Relaxed structures: Sb4AsTe4Br

One point defect at a time was put into a sheet of Sb4AsTe4Br: Sb vacancy (site 4 of 4); Te vacancy (site 1 of 4); Te vacancy (site 2 of 4). The perfect cell has 20 atoms. Its lattice was held, and the atoms relaxed.

A sheet of Sb4AsTe4Br, relaxed in PBEsol (VASP):
20
Lattice="7.2206 4.1714 0 -7.2206 4.1714 0 0 0 20.4012" pbc="T T F"
Te 1.178 2.086 6.489
Te 1.178 6.257 6.489
Te -2.378 4.171 6.571
Te 4.843 4.171 6.571
Sb -4.88 4.171 8.2
Sb 2.34 4.171 8.2
Sb -1.128 2.086 8.357
Sb -1.128 6.257 8.357
Te -7.182 4.171 10.245
Te 0.038 4.171 10.245
Te 3.59 2.086 10.359
Te 3.59 6.257 10.359
Sb -2.597 4.171 12.266
Sb 4.623 4.171 12.266
Sb 1.384 2.086 12.404
Sb 1.384 6.257 12.404
As -4.751 4.171 13.843
As 2.47 4.171 13.843
Br -1.287 2.086 13.94
Br -1.287 6.257 13.94

A neutral Sb vacancy (site 4 of 4) in a sheet of Sb4AsTe4Br, 20-atom cell, relaxed in PBEsol (VASP):
19
Lattice="7.2206 4.1714 0 -7.2206 4.1714 0 0 0 20.4012" pbc="T T F"
Te 1.315 2.292 6.415
Te 1.315 6.051 6.415
Te 4.93 4.171 6.561
Te -4.382 4.171 7.194
Sb -0.987 2.075 8.332
Sb 2.525 4.171 8.322
Sb -0.987 6.268 8.332
Te -7.061 4.171 9.952
Te -3.544 2.154 10.335
Te 0.118 4.171 10.253
Te -3.544 6.189 10.335
Sb 4.751 4.171 12.07
Sb 1.509 2.11 12.4
Sb -2.459 4.171 12.355
Sb 1.509 6.233 12.4
As 2.621 4.171 13.787
Br -1.259 2.115 13.932
As -4.695 4.171 13.852
Br -1.259 6.228 13.932

A neutral Te vacancy (site 1 of 4) in a sheet of Sb4AsTe4Br, 20-atom cell, relaxed in PBEsol (VASP):
19
Lattice="7.2206 4.1714 0 -7.2206 4.1714 0 0 0 20.4012" pbc="T T F"
Te 1.209 2.115 6.503
Te -2.406 4.17 6.521
Te 4.793 4.185 6.544
Te 1.069 6.245 6.896
Sb -1.171 2.09 8.2
Sb 2.334 4.112 8.438
Sb -4.877 4.261 8.376
Sb -1.324 6.255 8.54
Te -0.004 0.033 10.222
Te -0.032 4.134 10.257
Te -3.584 2.146 10.407
Sb 1.899 2.025 12.094
Sb -2.787 4.511 12.259
Sb 1.386 6.234 12.298
Sb 4.63 4.152 12.408
Br -1.298 1.888 13.713
As 2.418 4.134 13.803
As -4.846 4.177 13.835
Br -1.318 6.282 14.046

A neutral Te vacancy (site 2 of 4) in a sheet of Sb4AsTe4Br, 20-atom cell, spin-polarized, relaxed in PBEsol (VASP):
19
Lattice="7.2206 4.1714 0 -7.2206 4.1714 0 0 0 20.4012" pbc="T T F"
Te 4.842 4.171 6.522
Te 1.321 2.037 6.573
Te 1.321 6.306 6.573
Te -2.482 4.171 6.881
Sb -1.091 2.051 8.248
Sb -1.091 6.292 8.248
Sb 2.391 4.171 8.318
Sb -5.592 4.171 8.55
Te 0.063 4.171 10.197
Te -3.58 2.147 10.324
Te -3.58 6.195 10.324
Sb 4.647 4.171 12.064
Sb 1.342 1.987 12.313
Sb -2.524 4.171 12.329
Sb 1.342 6.356 12.313
As 2.439 4.171 13.607
Br -1.157 2.157 13.95
As -4.718 4.171 13.852
Br -1.157 6.186 13.95
